Relaxed structures: NbCuNi

In NbCuNi, every Cu atom was replaced by Fe or Pt. Each began in the structure of NbCuNi, and the atoms and the lattice relaxed within its symmetry.

NbCuNi (Pma2), relaxed in r2SCAN (our DFT code):
{"group": "Pma2", "cell": {"a": 4.82, "b": 6.783, "c": 4.821}, "sites": [["Cu", "2a", 0, 0, 0.0018], ["Cu", "2c", 0.25, 0.249, 0.2494], ["Nb", "2c", 0.25, 0.6129, 0.9938], ["Nb", "2c", 0.25, 0.8636, 0.5124], ["Ni", "2b", 0, 0.5, 0.4984], ["Ni", "2c", 0.25, 0.2497, 0.7443]]}

NbCuNi (Pma2), relaxed in PBEsol (our DFT code):
{"group": "Pma2", "cell": {"a": 4.792, "b": 6.751, "c": 4.793}, "sites": [["Cu", "2a", 0, 0, 0.0016], ["Cu", "2c", 0.25, 0.2494, 0.2495], ["Nb", "2c", 0.25, 0.6141, 0.9934], ["Nb", "2c", 0.25, 0.865, 0.5113], ["Ni", "2b", 0, 0.5, 0.4991], ["Ni", "2c", 0.25, 0.2496, 0.7451]]}

NbCuNi (Pma2), relaxed in SOGGA (VASP):
{"group": "Pma2", "cell": {"a": 4.779, "b": 6.733, "c": 4.779}, "sites": [["Cu", "2a", 0, 0, 0.0014], ["Cu", "2c", 0.25, 0.2496, 0.2496], ["Nb", "2c", 0.25, 0.6146, 0.9935], ["Nb", "2c", 0.25, 0.8656, 0.5106], ["Ni", "2b", 0, 0.5, 0.4994], ["Ni", "2c", 0.25, 0.2499, 0.7454]]}

NbFeNi (Pma2), spin-polarized, relaxed in PBEsol (our DFT code):
{"group": "Pma2", "cell": {"a": 4.701, "b": 6.688, "c": 4.765}, "sites": [["Fe", "2a", 0, 0, 0.0017], ["Fe", "2c", 0.25, 0.2412, 0.2505], ["Nb", "2c", 0.25, 0.6273, 0.0019], ["Nb", "2c", 0.25, 0.8753, 0.506], ["Ni", "2b", 0, 0.5, 0.4892], ["Ni", "2c", 0.25, 0.2527, 0.7507]]}

NbFeNi (Pma2), spin-polarized, relaxed in SOGGA (VASP):
{"group": "Pma2", "cell": {"a": 4.686, "b": 6.671, "c": 4.749}, "sites": [["Fe", "2a", 0, 0, 0.0032], ["Fe", "2c", 0.25, 0.2435, 0.2483], ["Nb", "2c", 0.25, 0.6265, 0.0023], ["Nb", "2c", 0.25, 0.875, 0.5057], ["Ni", "2b", 0, 0.5, 0.4917], ["Ni", "2c", 0.25, 0.2507, 0.7487]]}

NbNiPt (Pma2), spin-polarized, relaxed in PBEsol (our DFT code):
{"group": "Pma2", "cell": {"a": 5.044, "b": 6.95, "c": 4.926}, "sites": [["Nb", "2c", 0.25, 0.6195, 0.0006], ["Nb", "2c", 0.25, 0.867, 0.5123], ["Ni", "2b", 0, 0.5, 0.4857], ["Ni", "2c", 0.25, 0.2787, 0.2312], ["Pt", "2a", 0, 0, 0.0413], ["Pt", "2c", 0.25, 0.25, 0.7289]]}

NbNiPt (Pma2), spin-polarized, relaxed in SOGGA (VASP):
{"group": "Pma2", "cell": {"a": 5.021, "b": 6.927, "c": 4.913}, "sites": [["Nb", "2c", 0.25, 0.6204, 0.0013], ["Nb", "2c", 0.25, 0.8694, 0.5112], ["Ni", "2b", 0, 0.5, 0.4822], ["Ni", "2c", 0.25, 0.2744, 0.2361], ["Pt", "2a", 0, 0, 0.0358], ["Pt", "2c", 0.25, 0.2544, 0.7334]]}

NbNiPt (Pma2), held on the lattice of NbCuNi, relaxed in r2SCAN (our DFT code):
{"group": "Pma2", "cell": {"a": 4.821, "b": 6.783, "c": 4.821}, "sites": [["Nb", "2c", 0.25, 0.6198, 0.9987], ["Nb", "2c", 0.25, 0.8665, 0.4877], ["Ni", "2b", 0, 0.5, 0.523], ["Ni", "2c", 0.25, 0.2731, 0.7618], ["Pt", "2a", 0, 0, 0.9633], ["Pt", "2c", 0.25, 0.2568, 0.2656]]}

NbNiPt (Pma2), held on the lattice of NbCuNi, relaxed in PBEsol (our DFT code):
{"group": "Pma2", "cell": {"a": 4.792, "b": 6.751, "c": 4.793}, "sites": [["Nb", "2c", 0.25, 0.6199, 0.9982], ["Nb", "2c", 0.25, 0.8665, 0.4889], ["Ni", "2b", 0, 0.5, 0.5204], ["Ni", "2c", 0.25, 0.2735, 0.7622], ["Pt", "2a", 0, 0, 0.9645], ["Pt", "2c", 0.25, 0.2557, 0.2658]]}

NbNiPt (Pma2), held on the lattice of NbCuNi, relaxed in SOGGA (VASP):
{"group": "Pma2", "cell": {"a": 4.779, "b": 6.733, "c": 4.779}, "sites": [["Nb", "2c", 0.25, 0.6206, 0.9974], ["Nb", "2c", 0.25, 0.868, 0.4898], ["Ni", "2b", 0, 0.5, 0.5226], ["Ni", "2c", 0.25, 0.2704, 0.7589], ["Pt", "2a", 0, 0, 0.9685], ["Pt", "2c", 0.25, 0.2587, 0.2629]]}
